Relaxed structures: In6AlSb7

Biaxial strain was applied to In6AlSb7 in the (0001) plane. Positive strain is tensile. Indices refer to the conventional cell of the ordered crystal (R3). On the cubic axes of the simpler crystal in which Al and In aren't told apart, (0001) is of the type {111}. The atoms and the rest of the lattice relaxed, so that the only stress is the imposed one.

In6AlSb7 (R3), -1.2% biaxial strain in the (0001) plane, relaxed in PBE (VASP):
{"group": "R3", "cell": {"a": 12.153, "c": 11.466}, "sites": [["Al", "3a", 0, 0, 0.8586], ["In", "9b", 0.0493, 0.8107, 0.5284], ["In", "9b", 0.1439, 0.4279, 0.8544], ["Sb", "3a", 0, 0, 0.095], ["Sb", "9b", 0.0435, 0.8164, 0.7784], ["Sb", "9b", 0.1447, 0.4288, 0.1042]]}

In6AlSb7 (R3), -2.4% biaxial strain in the (0001) plane, relaxed in PBE (VASP):
{"group": "R3", "cell": {"a": 12.005, "c": 11.546}, "sites": [["Al", "3a", 0, 0, 0.8594], ["In", "9b", 0.0492, 0.8108, 0.5295], ["In", "9b", 0.1441, 0.428, 0.8554], ["Sb", "3a", 0, 0, 0.0939], ["Sb", "9b", 0.0433, 0.8164, 0.7774], ["Sb", "9b", 0.1448, 0.4289, 0.1032]]}

In6AlSb7 (R3), -3.6% biaxial strain in the (0001) plane, relaxed in PBE (VASP):
{"group": "R3", "cell": {"a": 11.858, "c": 11.63}, "sites": [["Al", "3a", 0, 0, 0.8601], ["In", "9b", 0.0492, 0.8109, 0.5307], ["In", "9b", 0.1443, 0.4283, 0.8565], ["Sb", "3a", 0, 0, 0.0926], ["Sb", "9b", 0.0432, 0.8163, 0.7764], ["Sb", "9b", 0.1449, 0.4289, 0.1021]]}

In6AlSb7 (R3), -3.6% biaxial strain in the (0001) plane, other dimensions held, relaxed in PBE (VASP):
{"group": "R3", "cell": {"a": 11.858, "c": 11.386}, "sites": [["Al", "3a", 0, 0, 0.8593], ["In", "9b", 0.0491, 0.8107, 0.5298], ["In", "9b", 0.1442, 0.4282, 0.8554], ["Sb", "3a", 0, 0, 0.0936], ["Sb", "9b", 0.0432, 0.8163, 0.7775], ["Sb", "9b", 0.1448, 0.429, 0.103]]}
